LiAg2Ga3O6 (C2/m)

LiAg2Ga3O6 was derived from AgGaO2 (R-3m) by replacing 33.3% of the Ag by Li in an ordered pattern.

We optimised the atoms and lattice with plane-wave PBEsol in our DFT code, keeping the symmetry. For comparison we relaxed it with the hybrid HSE06 (our DFT code), the machine-learned potential SevenNet-l3i5 and r2SCAN (our DFT code).

Computing times, on virtual CPUs of a shared AMD EPYC server
Method | k-points | One run
PBEsol (our DFT code) | 6×6×5 | 51 s on 1 CPU
r2SCAN (our DFT code) | 6×6×5 | 44 s on 1 CPU
MVS (VASP) | 6×6×5 | not given
RS-DDH (our DFT code) | 4×4×3 | 1.7 min on 1 CPU
HSE06 (our DFT code) | 3×3×3 | 56 s on 1 CPU
SevenNet-l3i5 | n/a | under 1 s on 1 CPU
One run is the wall time to compute the 12-atom cell from scratch, at fixed geometry with those k-points, plus any analysis of its bands, orbitals and charges, which differs between methods. One run of RS-DDH (our DFT code) leaves out the run for its permittivity. Semilocal runs correct the energies, forces and stresses of HSE06 (our DFT code) for a coarse k-mesh, and a single run's time leaves them out.

The HSE06 k-mesh is coarse, which can put its gap about 0.05 eV off.

The crystal is monoclinic (C2/m). Its primitive cell in POSCAR format:
LiAg2Ga3O6
1.0
-0.0012 -5.178 -0.002
-4.4825 2.588 0.0039
1.4979 -0.8648 -6.0149
O Ga Li Ag
6 3 1 2
Direct
0 0.8913 0.6764
0.3347 0.5563 0.664
0.6653 0.2216 0.664
0.3347 0.7784 0.336
0.6653 0.4437 0.336
0 0.1087 0.3236
0 0.5 0.5
0.3221 0.1611 0.5
0.6779 0.8389 0.5
0 0 0
0.3339 0.6669 0
0.6661 0.3331 0

Ga has 6 O at 1.99 to 2.02 Å.

Property | PBEsol | HSE06 | SevenNet-l3i5 | r2SCAN
Band gap (eV) | 1.21 | 2.54 | n/a | 1.66
Formation energy (eV/atom) | −1.470 | −1.463 | −1.409 | −1.590
Volume per atom (Å³) | 11.63 | 11.67 | 12.18 | 11.63
Mean static permittivity | n/a | n/a | n/a | 11.1
Bulk modulus (GPa) | 140 | 145 | 126 | 147
Harmonic-mean electron mass (m_e) | 0.409 | 0.417 | n/a | 0.418
Harmonic-mean hole mass (m_e) | 1.40 | 1.31 | n/a | 1.44
Long-wavelength refractive index | n/a | n/a | n/a | 2.14
Shear modulus (GPa) | 42 | 43 | 38 | 43

In PBEsol the gap is nearly direct in this ordered cell; the valence edge is mainly Ag d and O p.

At 0 K, PBEsol finds no imaginary vibration at the zone centre.